Computed properties of Hf2Ti4CN5 (P3m1)

The starting structure is that of TiN (Fm-3m), with 1/3 of the Ti replaced by Hf and 1/6 of the N replaced by C in one ordered arrangement.

Our DFT code relaxed the cell in r2SCAN, with our DFT code's soft PAW datasets, plane waves to 500 eV, Gaussian smearing of 0.1 eV. A copy was also relaxed with PBEsol (our DFT code).

Computing times, on virtual CPUs of a shared Intel Xeon server
Method | k-points | One run
r2SCAN (our DFT code) | 12×12×2 | 2 min on 1 CPU
r2SCAN (GPAW) | 12×12×2 | not given
PBEsol (our DFT code) | 12×12×2 | 78 s on 1 CPU
MS1 (VASP) | 12×12×2 | not given
r2SCAN+rVV10 (VASP) | 12×12×2 | not given
HSE06 (our DFT code) | 11×11×2 | 97 s on 6 CPUs
HISS+SOC (our DFT code) | 11×11×2 | 6.6 min on 16 CPUs
PBEsol+DMFT (w2dynamics) | 14×14×4 | not given
One run is the wall time to compute the 12-atom cell from scratch, at fixed geometry with those k-points, plus any analysis of its bands, orbitals and charges, which differs between methods. DMFT's k-points and times are for primitive cells, which can have fewer atoms, and one run covers its bands and all the iterations of its loop.

The formation energy's elemental references include diamond-cubic C. The resistivity is only the part that phonons cause in a perfect, ordered crystal, by the Boltzmann equation with harmonic phonons and no thermal expansion. In tests, half of 74 compounds measured 1.1 to 2 times r2SCAN's value, or 1.2 to 2.1 times PBEsol's, in part from their defects. A quarter measured more, carbides often several times as much, and a few about a third less than was computed. Spin-orbit coupling is left out, and can matter with Hf: in tests with Ta, W, Re, Ir and Pt, leaving it out put the resistivity 4 to 36% low. The mean over directions is the inverse of the mean conductivity, and is near a polycrystal's value.

The crystal is trigonal (P3m1). Its primitive cell in extended XYZ format, in Å:
12
Lattice="3.0884 0 0 -1.5442 2.6746 0 0 0 15.0293" pbc="T T T"
C 1.544 0.892 8.584
N 1.544 0.892 1.347
N 0 0 3.742
N 0 1.783 6.117
N 0 0 11.325
N 0 1.783 13.962
Ti 0 0 0.158
Ti 0 1.783 2.541
Ti 1.544 0.892 4.937
Ti 0 0 7.378
Hf 0 1.783 9.906
Hf 1.544 0.892 12.665

Property | r2SCAN | PBEsol
Formation energy (eV/atom) | −1.769 | −1.729
Volume per atom (Å³) | 10.35 | 10.14
Resistivity from phonons at 300 K (mean over directions), in μΩ cm | n/a | 21.6
Bulk modulus (GPa) | n/a | 282

It has no band gap in r2SCAN, and the states at the Fermi level are mainly Ti d. It has none in HSE06 or HISS+SOC either. Dynamical mean-field theory (PBEsol+DMFT in w2dynamics; U = 4.6 eV and J = 0.57 eV on Ti d; a static U of 6 eV on N p) describes the paramagnet at 600 K. Such results depend on U and J, and some true Mott insulators stay metals. The paramagnet is a Fermi liquid. It has a mass enhancement of 1.1 and no large unscreened d moment.

At 0 K, PBEsol finds no imaginary vibration in a supercell of 600 atoms.